Relaxed structures: LaBiAl2O6

In LaBiAl2O6, every Bi atom was replaced by Sc, Ti or Y. Each began in the structure of LaBiAl2O6, and the atoms and the lattice relaxed within its symmetry.

LaBiAl2O6 (I-42m), unstable to distortion according to a learned potential, relaxed in PBEsol (VASP):
{"group": "I-42m", "cell": {"a": 5.311, "c": 7.61}, "sites": [["Al", "4d", 0, 0.5, 0.25], ["Bi", "2b", 0, 0, 0.5], ["La", "2a", 0, 0, 0], ["O", "4c", 0, 0.5, 0], ["O", "8i", 0.2107, 0.2107, 0.7463]]}

LaTiAl2O6 (I-42m), spin-polarized, unstable to distortion according to a learned potential, relaxed in PBEsol (VASP):
{"group": "I-42m", "cell": {"a": 5.156, "c": 7.487}, "sites": [["Al", "4d", 0, 0.5, 0.25], ["La", "2a", 0, 0, 0], ["O", "4c", 0, 0.5, 0], ["O", "8i", 0.1794, 0.1794, 0.7214], ["Ti", "2b", 0, 0, 0.5]]}

LaYAl2O6 (I-42m), held on the lattice of LaBiAl2O6, relaxed in PBEsol (VASP):
{"group": "I-42m", "cell": {"a": 5.311, "c": 7.61}, "sites": [["Al", "4d", 0, 0.5, 0.25], ["La", "2a", 0, 0, 0], ["O", "4c", 0, 0.5, 0], ["O", "8i", 0.1982, 0.1982, 0.738], ["Y", "2b", 0, 0, 0.5]]}
